Relaxed structures: Sr2SiO4

In Sr2SiO4, one Si atom in 4 was replaced by Pd, Ir or Pb. All runs used one cell of 28 atoms, in which the atoms and the lattice relaxed.

Pd substituting for Si in Sr2SiO4 (P21/c), 1 in 4, relaxed in HSE06:
28
Lattice="5.564 -0.0596 -0.073 -0.0684 7.0941 -0.3725 0.392 -0.5093 10.3166" pbc="T T T"
O 3.985 5.55 0.405
Sr 1.222 5.898 0.392
Si 1.318 1.89 0.631
O 1.208 3.498 0.623
O 5.53 1.168 1.158
O 2.606 1.348 1.464
Sr 4.214 3.353 1.728
Sr 4.204 -0.066 2.764
O 0.666 5.841 2.84
O 3.093 4.771 3.421
Si 1.801 5.598 3.957
O 4.529 2.128 4.053
Sr 1.53 2.245 4.355
O 2.457 -0.008 4.812
O 1.219 4.776 5.257
Pd 4.224 0.953 5.705
Sr 4.351 4.256 5.665
O 3.029 2.296 6.32
O 0.276 1.703 6.481
O 4.137 6.665 6.646
Sr 1.542 6.547 6.966
Sr 1.523 2.931 8.216
O 5.68 4.942 8.443
O 3 4.874 8.513
Si 4.367 4.349 9.224
Sr 4.416 0.337 9.384
O 1.831 0.764 9.416
O 4.466 2.743 9.357

Pd substituting for Si in Sr2SiO4 (P21/c), 1 in 4, relaxed in PBEsol:
28
Lattice="5.5327 -0.0729 -0.0684 -0.0854 7.0674 -0.3542 0.3984 -0.4875 10.2029" pbc="T T T"
O 3.938 5.543 0.432
Sr 1.209 5.899 0.391
Si 1.323 1.896 0.632
O 1.198 3.512 0.614
O 5.499 1.153 1.173
O 2.615 1.351 1.473
Sr 4.217 3.348 1.728
Sr 4.178 -0.073 2.771
O 0.607 5.765 2.817
O 3.07 4.737 3.389
Si 1.762 5.547 3.933
O 4.482 2.147 4.011
Sr 1.517 2.239 4.282
O 2.413 -0.008 4.763
O 1.206 4.716 5.249
Sr 4.304 4.227 5.608
Pd 4.191 0.941 5.66
O 2.96 2.298 6.241
O 0.297 1.695 6.422
O 4.152 6.591 6.578
Sr 1.509 6.549 6.885
Sr 1.511 2.953 8.12
O 2.973 4.893 8.408
O 5.669 4.961 8.367
Si 4.34 4.357 9.131
Sr 4.41 0.346 9.293
O 1.842 0.775 9.301
O 4.448 2.74 9.254

Pd substituting for Si in Sr2SiO4 (P21/c), 1 in 4, relaxed in r2SCAN:
28
Lattice="5.5581 -0.0716 -0.0715 -0.0834 7.0981 -0.3488 0.3952 -0.4786 10.2644" pbc="T T T"
O 3.956 5.564 0.424
Sr 1.219 5.917 0.411
Si 1.327 1.899 0.641
O 1.211 3.509 0.631
O 5.537 1.16 1.179
O 2.615 1.355 1.476
Sr 4.235 3.368 1.744
Sr 4.19 -0.077 2.772
O 0.596 5.773 2.865
O 3.05 4.755 3.412
O 4.504 2.164 4.023
Si 1.761 5.574 3.966
Sr 1.539 2.264 4.292
O 2.416 -0.019 4.768
O 1.221 4.758 5.289
Pd 4.22 0.953 5.673
Sr 4.328 4.252 5.663
O 2.983 2.283 6.298
O 0.285 1.727 6.451
O 4.159 6.645 6.624
Sr 1.526 6.6 6.937
Sr 1.514 2.983 8.174
O 5.684 4.998 8.431
O 2.999 4.918 8.465
Si 4.361 4.394 9.189
Sr 4.43 0.369 9.339
O 4.472 2.784 9.307
O 1.839 0.799 9.374

Pd substituting for Si in Sr2SiO4 (P21/c), 1 in 4, relaxed in r2SCAN+rVV10:
28
Lattice="5.5305 -0.08 -0.0743 -0.0937 7.0702 -0.3349 0.3882 -0.4605 10.1999" pbc="T T T"
O 3.927 5.55 0.431
Sr 1.21 5.908 0.42
Si 1.327 1.9 0.643
O 1.214 3.508 0.632
O 5.514 1.153 1.187
O 2.611 1.349 1.475
Sr 4.23 3.365 1.745
Sr 4.164 -0.082 2.762
O 0.544 5.698 2.868
O 3.013 4.723 3.394
O 4.463 2.163 3.992
Si 1.726 5.535 3.957
Sr 1.533 2.269 4.241
O 2.381 -0.022 4.723
O 1.217 4.724 5.294
Pd 4.192 0.945 5.629
Sr 4.295 4.227 5.644
O 2.948 2.254 6.269
O 0.273 1.742 6.409
O 4.142 6.608 6.584
Sr 1.506 6.601 6.895
Sr 1.492 2.997 8.118
O 2.97 4.923 8.408
O 5.652 5.002 8.382
Si 4.328 4.396 9.134
O 4.444 2.787 9.245
Sr 4.412 0.381 9.276
O 1.822 0.813 9.315

Ir substituting for Si in Sr2SiO4 (P21/c), 1 in 4, spin-polarized, relaxed in HSE06:
28
Lattice="5.8033 -0.062 -0.0432 -0.0756 7.1662 -0.2884 0.4722 -0.4017 9.9224" pbc="T T T"
O 3.942 5.716 0.438
O 1.254 3.514 0.512
Sr 1.332 5.904 0.463
Si 1.474 1.928 0.69
O 0.158 1.25 1.397
O 2.822 1.539 1.549
Sr 4.56 3.511 1.793
Sr 4.38 -0.039 2.806
O 0.308 5.471 2.784
O 2.835 4.486 3.313
Si 1.595 5.443 3.805
Sr 1.73 2.177 4.033
O 2.258 6.92 3.958
O 5.054 2.43 4.097
O 1.082 4.86 5.253
Sr 4.398 4.686 5.463
Ir 4.718 1.522 5.751
O 3.148 2.534 5.955
O 0.726 1.345 6.148
Sr 1.78 6.64 6.78
O 4.258 0.085 6.866
Sr 1.609 3.07 7.811
O 3.31 4.901 8.009
O 5.996 5.188 8.263
Si 4.628 4.54 8.906
O 2.097 0.805 9.142
O 4.839 2.948 9.109
Sr 4.704 0.527 9.22

Ir substituting for Si in Sr2SiO4 (P21/c), 1 in 4, spin-polarized, relaxed in PBEsol:
28
Lattice="5.7815 -0.0668 -0.0349 -0.0822 7.1195 -0.2709 0.4843 -0.3796 9.8105" pbc="T T T"
O 1.248 3.521 0.518
O 3.909 5.686 0.473
Sr 1.325 5.895 0.476
Si 1.476 1.926 0.684
O 0.157 1.232 1.395
O 2.83 1.523 1.549
Sr 4.553 3.487 1.779
Sr 4.357 -0.045 2.808
O 0.278 5.424 2.783
O 2.838 4.453 3.276
Si 1.582 5.39 3.795
Sr 1.721 2.17 3.975
O 5.035 2.46 4.041
O 2.235 6.88 3.974
O 1.093 4.77 5.249
Sr 4.386 4.655 5.416
Ir 4.705 1.513 5.681
O 3.12 2.507 5.902
O 0.742 1.36 6.074
Sr 1.789 6.619 6.697
O 4.273 0.043 6.778
Sr 1.568 3.096 7.709
O 3.286 4.89 7.92
O 5.988 5.209 8.188
Si 4.615 4.535 8.819
O 2.116 0.826 9.016
O 4.855 2.934 9.008
Sr 4.711 0.532 9.116

Ir substituting for Si in Sr2SiO4 (P21/c), 1 in 4, spin-polarized, relaxed in r2SCAN:
28
Lattice="5.8018 -0.0698 -0.0445 -0.0853 7.1532 -0.2775 0.4702 -0.3882 9.883" pbc="T T T"
O 1.255 3.516 0.528
O 3.951 5.702 0.45
Sr 1.328 5.911 0.48
Si 1.475 1.926 0.688
O 0.166 1.243 1.41
O 2.827 1.52 1.538
Sr 4.56 3.498 1.783
Sr 4.369 -0.051 2.819
O 0.282 5.446 2.811
O 2.835 4.5 3.281
Si 1.585 5.424 3.812
Sr 1.72 2.189 3.996
O 2.223 6.911 3.986
O 5.028 2.448 4.064
O 1.108 4.801 5.26
Sr 4.396 4.685 5.453
Ir 4.709 1.514 5.719
O 3.128 2.518 5.944
O 0.728 1.363 6.11
Sr 1.775 6.646 6.748
O 4.279 0.044 6.824
Sr 1.572 3.096 7.768
O 3.286 4.914 7.995
O 5.977 5.202 8.22
Si 4.616 4.544 8.873
O 2.08 0.821 9.096
O 4.838 2.949 9.06
Sr 4.718 0.522 9.18

Ir substituting for Si in Sr2SiO4 (P21/c), 1 in 4, spin-polarized, relaxed in r2SCAN+rVV10:
28
Lattice="5.7765 -0.0761 -0.0459 -0.0931 7.1192 -0.2744 0.4658 -0.3847 9.8279" pbc="T T T"
O 1.251 3.508 0.534
O 3.936 5.67 0.456
Sr 1.317 5.896 0.481
Si 1.47 1.919 0.684
O 0.166 1.235 1.414
O 2.821 1.501 1.527
Sr 4.54 3.474 1.768
Sr 4.346 -0.06 2.817
O 0.262 5.414 2.808
O 2.824 4.486 3.251
Si 1.57 5.392 3.798
Sr 1.707 2.185 3.961
O 4.992 2.439 4.032
O 2.197 6.882 3.983
O 1.109 4.749 5.243
Sr 4.371 4.664 5.425
Ir 4.682 1.5 5.683
O 3.104 2.501 5.918
O 0.726 1.361 6.066
Sr 1.759 6.618 6.704
O 4.269 0.018 6.779
Sr 1.543 3.091 7.717
O 3.251 4.898 7.957
O 5.939 5.182 8.163
Si 4.585 4.52 8.821
O 2.058 0.821 9.037
O 4.812 2.924 8.996
Sr 4.705 0.505 9.125

Pb substituting for Si in Sr2SiO4 (P21/c), 1 in 4, relaxed in HSE06:
28
Lattice="5.8215 0.0224 0.0381 0.0281 7.1987 -0.0272 0.6123 -0.0347 9.9625" pbc="T T T"
O 4.05 5.914 0.637
O 1.363 3.54 0.728
Si 1.675 1.953 0.831
Sr 1.558 5.946 0.828
O 0.337 1.159 1.361
O 2.944 1.715 1.855
Sr 4.686 3.693 1.94
Sr 4.5 0.033 2.927
O 0.28 5.35 3.095
O 2.882 5.201 3.439
Sr 1.854 2.532 4.104
O 5.192 2.558 4.108
Si 1.489 5.736 4.146
O 1.336 0.134 4.498
O 4.068 6.968 5.382
Sr 4.544 4.718 5.565
O 1.29 4.894 5.55
Pb 4.899 1.51 5.859
O 3.209 2.626 6.238
Sr 2.087 7.017 7.03
O 6.257 1.65 7.326
Sr 1.887 3.519 8.075
O 3.747 5.421 8.119
O 0.58 5.782 8.625
Si 4.981 5.13 9.15
O 2.649 1.264 9.332
Sr 5.131 1.081 9.445
O 5.171 3.542 9.397

Pb substituting for Si in Sr2SiO4 (P21/c), 1 in 4, relaxed in PBEsol:
28
Lattice="5.7972 0.0438 0.0441 0.0546 7.1261 -0.0019 0.6203 0.0025 9.9032" pbc="T T T"
O 1.367 3.557 0.719
O 4.058 5.889 0.671
Si 1.663 1.96 0.835
Sr 1.577 5.922 0.858
O 0.308 1.172 1.36
O 2.926 1.715 1.877
Sr 4.687 3.669 1.944
Sr 4.471 0.046 2.885
O 0.282 5.283 3.116
O 2.884 5.185 3.425
Sr 1.878 2.542 4.117
O 5.183 2.585 4.075
Si 1.491 5.691 4.172
O 1.238 0.169 4.533
O 4.004 6.878 5.298
Sr 4.559 4.646 5.572
O 1.332 4.823 5.577
Pb 4.948 1.431 5.793
O 3.228 2.552 6.238
Sr 2.161 7.037 7.037
O 0.472 1.683 7.254
Sr 1.912 3.548 8.016
O 3.776 5.435 8.065
O 0.635 5.797 8.594
Si 5.008 5.146 9.114
O 2.649 1.286 9.276
Sr 5.125 1.131 9.374
O 5.193 3.549 9.354

Pb substituting for Si in Sr2SiO4 (P21/c), 1 in 4, relaxed in r2SCAN:
28
Lattice="5.8181 0.0354 0.0368 0.0442 7.1715 -0.0061 0.6096 -0.0041 9.9528" pbc="T T T"
O 1.382 3.559 0.731
O 4.08 5.912 0.659
Si 1.668 1.965 0.835
Sr 1.576 5.955 0.855
O 0.32 1.189 1.372
O 2.935 1.707 1.856
Sr 4.686 3.686 1.944
Sr 4.492 0.04 2.908
O 0.279 5.305 3.141
O 2.879 5.206 3.438
Sr 1.864 2.547 4.112
O 5.17 2.57 4.094
Si 1.493 5.717 4.178
O 1.28 0.146 4.517
O 4.043 6.918 5.351
Sr 4.561 4.673 5.595
O 1.335 4.865 5.585
Pb 4.932 1.458 5.832
O 3.215 2.562 6.266
Sr 2.137 7.07 7.056
O 6.271 1.727 7.316
Sr 1.897 3.569 8.058
O 3.759 5.467 8.129
O 0.594 5.825 8.623
Si 5 5.17 9.153
O 2.626 1.292 9.328
Sr 5.128 1.127 9.419
O 5.189 3.579 9.38

Pb substituting for Si in Sr2SiO4 (P21/c), 1 in 4, relaxed in r2SCAN+rVV10:
28
Lattice="5.795 0.0461 0.0384 0.0573 7.1253 0.0112 0.61 0.021 9.9067" pbc="T T T"
O 1.388 3.563 0.731
O 4.083 5.894 0.675
Si 1.657 1.969 0.838
Sr 1.582 5.942 0.87
O 0.304 1.203 1.372
O 2.917 1.702 1.862
Sr 4.669 3.67 1.947
Sr 4.469 0.046 2.886
O 0.281 5.259 3.159
O 2.872 5.183 3.423
Sr 1.869 2.551 4.111
O 5.143 2.565 4.08
Si 1.496 5.685 4.185
O 1.242 0.159 4.512
O 4.017 6.859 5.318
Sr 4.564 4.625 5.603
O 1.362 4.83 5.591
Pb 4.938 1.414 5.792
O 3.218 2.51 6.267
Sr 2.165 7.081 7.046
O 0.46 1.739 7.229
Sr 1.905 3.588 8.018
O 3.758 5.477 8.101
O 0.608 5.84 8.587
Si 5 5.183 9.121
O 2.613 1.31 9.29
O 5.19 3.593 9.338
Sr 5.112 1.163 9.362
